Relaxed structures: Ag9In5

The amount of Cd in Ag9In5 was varied, by putting it in place of one In atom (site 4 of 5) in cells of 42 and 14 atoms. In each cell the atoms and the lattice relaxed.

Cd substituting for In (site 4 of 5) in Ag9In5 (P3m1), 6.67% Cd, relaxed in r2SCAN:
{"group": "P31m", "cell": {"a": 5.263, "c": 35.485}, "sites": [["Ag", "1a", 0, 0, 0.2517], ["Ag", "1a", 0, 0, 0.3812], ["Ag", "1a", 0, 0, 0.6998], ["Ag", "1a", 0, 0, 0.8276], ["Ag", "1a", 0, 0, 0.9564], ["Ag", "2b", "1/3", "2/3", 0.2518], ["Ag", "2b", "1/3", "2/3", 0.3802], ["Ag", "2b", "1/3", "2/3", 0.6987], ["Ag", "2b", "1/3", "2/3", 0.8278], ["Ag", "2b", "1/3", "2/3", 0.9562], ["Ag", "3c", 0, 0.664, 0.0207], ["Ag", "3c", 0, 0.6647, 0.7634], ["Ag", "3c", 0, 0.6669, 0.892], ["Ag", "3c", 0, 0.6677, 0.3162], ["Cd", "1a", 0, 0, 0.5239], ["In", "1a", 0, 0, 0.0898], ["In", "2b", "1/3", "2/3", 0.0927], ["In", "2b", "1/3", "2/3", 0.5479], ["In", "3c", 0, 0.6636, 0.4508], ["In", "3c", 0, 0.6669, 0.1808], ["In", "3c", 0, 0.6692, 0.6289]]}

Cd substituting for In (site 4 of 5) in Ag9In5 (P3m1), 6.67% Cd, relaxed in PBEsol:
{"group": "P31m", "cell": {"a": 5.205, "c": 34.852}, "sites": [["Ag", "1a", 0, 0, 0.252], ["Ag", "1a", 0, 0, 0.3823], ["Ag", "1a", 0, 0, 0.6981], ["Ag", "1a", 0, 0, 0.8272], ["Ag", "1a", 0, 0, 0.9566], ["Ag", "2b", "1/3", "2/3", 0.2521], ["Ag", "2b", "1/3", "2/3", 0.3816], ["Ag", "2b", "1/3", "2/3", 0.6973], ["Ag", "2b", "1/3", "2/3", 0.8272], ["Ag", "2b", "1/3", "2/3", 0.9565], ["Ag", "3c", 0, 0.6654, 0.0215], ["Ag", "3c", 0, 0.6654, 0.7624], ["Ag", "3c", 0, 0.6666, 0.8919], ["Ag", "3c", 0, 0.6673, 0.317], ["Cd", "1a", 0, 0, 0.527], ["In", "1a", 0, 0, 0.0918], ["In", "2b", "1/3", "2/3", 0.093], ["In", "2b", "1/3", "2/3", 0.5449], ["In", "3c", 0, 0.6643, 0.4522], ["In", "3c", 0, 0.6668, 0.181], ["In", "3c", 0, 0.6694, 0.6272]]}

Cd substituting for In (site 4 of 5) in Ag9In5 (P3m1), 6.67% Cd, relaxed in HSE06:
{"group": "P31m", "cell": {"a": 5.308, "c": 35.565}, "sites": [["Ag", "1a", 0, 0, 0.2519], ["Ag", "1a", 0, 0, 0.3825], ["Ag", "1a", 0, 0, 0.6975], ["Ag", "1a", 0, 0, 0.827], ["Ag", "1a", 0, 0, 0.957], ["Ag", "2b", "1/3", "2/3", 0.2519], ["Ag", "2b", "1/3", "2/3", 0.3818], ["Ag", "2b", "1/3", "2/3", 0.6967], ["Ag", "2b", "1/3", "2/3", 0.827], ["Ag", "2b", "1/3", "2/3", 0.9569], ["Ag", "3c", 0, 0.6653, 0.762], ["Ag", "3c", 0, 0.6656, 0.0221], ["Ag", "3c", 0, 0.6664, 0.892], ["Ag", "3c", 0, 0.6671, 0.317], ["Cd", "1a", 0, 0, 0.5278], ["In", "1a", 0, 0, 0.0926], ["In", "2b", "1/3", "2/3", 0.0936], ["In", "2b", "1/3", "2/3", 0.5445], ["In", "3c", 0, 0.6642, 0.4526], ["In", "3c", 0, 0.6668, 0.1808], ["In", "3c", 0, 0.6693, 0.6264]]}

Cd substituting for In (site 4 of 5) in Ag9In5 (P3m1), 20% Cd, relaxed in r2SCAN:
14
Lattice="3.0193 0 0 -1.5097 2.6148 0 0 0 35.4378" pbc="T T T"
Ag 1.51 0.872 0.713
In 0 0 3.263
In 1.51 0.872 6.471
Ag 0 0 9.023
Ag 1.51 0.872 11.323
Ag 0 0 13.623
In 1.51 0.872 16.138
Cd 0 0 19.135
In 1.51 0.872 22.134
Ag 0 0 24.647
Ag 1.51 0.872 26.952
Ag 0 0 29.248
Ag 1.51 0.872 31.55
Ag 0 0 33.844

Cd substituting for In (site 4 of 5) in Ag9In5 (P3m1), 20% Cd, relaxed in PBEsol:
14
Lattice="2.9949 0 0 -1.4974 2.5936 0 0 0 34.6198" pbc="T T T"
Ag 1.497 0.865 0.724
In 0 0 3.216
In 1.497 0.865 6.322
Ag 0 0 8.814
Ag 1.497 0.865 11.079
Ag 0 0 13.345
In 1.497 0.865 15.804
Cd 0 0 18.685
In 1.497 0.865 21.57
Ag 0 0 24.03
Ag 1.497 0.865 26.299
Ag 0 0 28.555
Ag 1.497 0.865 30.818
Ag 0 0 33.076

Cd substituting for In (site 4 of 5) in Ag9In5 (P3m1), 20% Cd, relaxed in HSE06:
14
Lattice="3.0274 0 0 -1.5137 2.6218 0 0 0 36.1474" pbc="T T T"
Ag 1.514 0.874 0.73
In 0 0 3.313
In 1.514 0.874 6.625
Ag 0 0 9.196
Ag 1.514 0.874 11.549
Ag 0 0 13.903
In 1.514 0.874 16.447
Cd 0 0 19.523
In 1.514 0.874 22.583
Ag 0 0 25.134
Ag 1.514 0.874 27.479
Ag 0 0 29.833
Ag 1.514 0.874 32.18
Ag 0 0 34.536
